Relaxed structures: HfTiO4

Films of HfTiO4 with (100) faces were cut to different thicknesses. Each has the bulk's composition, and bare surfaces. Indices refer to the conventional cell of the ordered crystal (C2/m). On the tetragonal axes of the simpler crystal in which Ti and Hf aren't told apart, (100) is of the type {001}. The in-plane lattice was held at the bulk's, and all atoms relaxed.

The (100) surface of HfTiO4 (C2/m), 5.0 Å film, relaxed in PBEsol (VASP):
12
Lattice="3.9067 0 0 0 7.6879 0 0 0 16.4441" pbc="T T F"
O 0 0.883 6.499
O 0 4.913 6.5
Hf 0 2.892 6.959
Ti 0 6.736 7.1
O 1.953 2.902 7.456
O 1.953 6.743 7.462
O 0 2.887 8.988
O 0 6.734 8.982
Ti 1.953 6.741 9.344
Hf 1.953 2.897 9.485
O 1.953 0.876 9.944
O 1.953 4.906 9.945

The (100) surface of HfTiO4 (C2/m), 10.1 Å film, relaxed in PBEsol (VASP):
24
Lattice="3.9067 0 0 0 7.6879 0 0 0 21.4896" pbc="T T F"
O 0 0.855 6.524
O 0 4.976 6.531
Hf 0 2.896 6.903
Ti 0 6.747 7.166
O 1.953 2.932 7.328
O 1.953 6.751 7.567
O 0 2.885 8.917
O 0 6.753 9.101
Hf 1.953 2.929 9.465
Ti 1.953 6.722 9.458
O 1.953 4.885 9.932
O 1.953 0.936 9.951
O 1.953 2.955 11.539
O 1.953 6.693 11.558
Hf 1.953 0.961 12.025
Ti 1.953 4.856 12.032
O 0 4.826 12.389
O 0 1.005 12.573
O 1.953 4.827 13.922
O 1.953 0.958 14.161
Ti 0 4.831 14.324
Hf 0 0.995 14.586
O 0 3.035 14.966
O 0 6.602 14.959

The (100) surface of HfTiO4 (C2/m), 15.1 Å film, relaxed in PBEsol (VASP):
36
Lattice="3.9067 0 0 0 7.6879 0 0 0 26.5351" pbc="T T F"
O 0 0.852 6.53
O 0 4.972 6.519
Hf 0 2.909 6.904
Ti 0 6.75 7.162
O 1.953 2.932 7.329
O 1.953 6.736 7.564
O 0 2.925 8.916
O 0 6.75 9.095
Hf 1.953 2.949 9.466
Ti 1.953 6.725 9.45
O 1.953 0.945 9.909
O 1.953 4.899 9.961
O 1.953 2.991 11.543
O 1.953 6.677 11.571
Hf 1.953 0.968 11.981
Ti 1.953 4.864 12.074
O 0 1.039 12.454
O 0 4.826 12.5
O 1.953 4.853 14.036
O 1.953 0.952 14.081
Ti 0 4.815 14.462
Hf 0 1.023 14.554
O 0 3.002 14.964
O 0 6.689 14.992
O 0 1.047 16.626
O 0 4.78 16.574
Ti 0 2.955 17.085
Hf 0 6.73 17.069
O 1.953 2.93 17.44
O 1.953 6.754 17.619
O 0 2.944 18.972
O 0 6.748 19.206
Ti 1.953 2.929 19.373
Hf 1.953 6.771 19.632
O 1.953 1.14 20.006
O 1.953 4.707 20.016
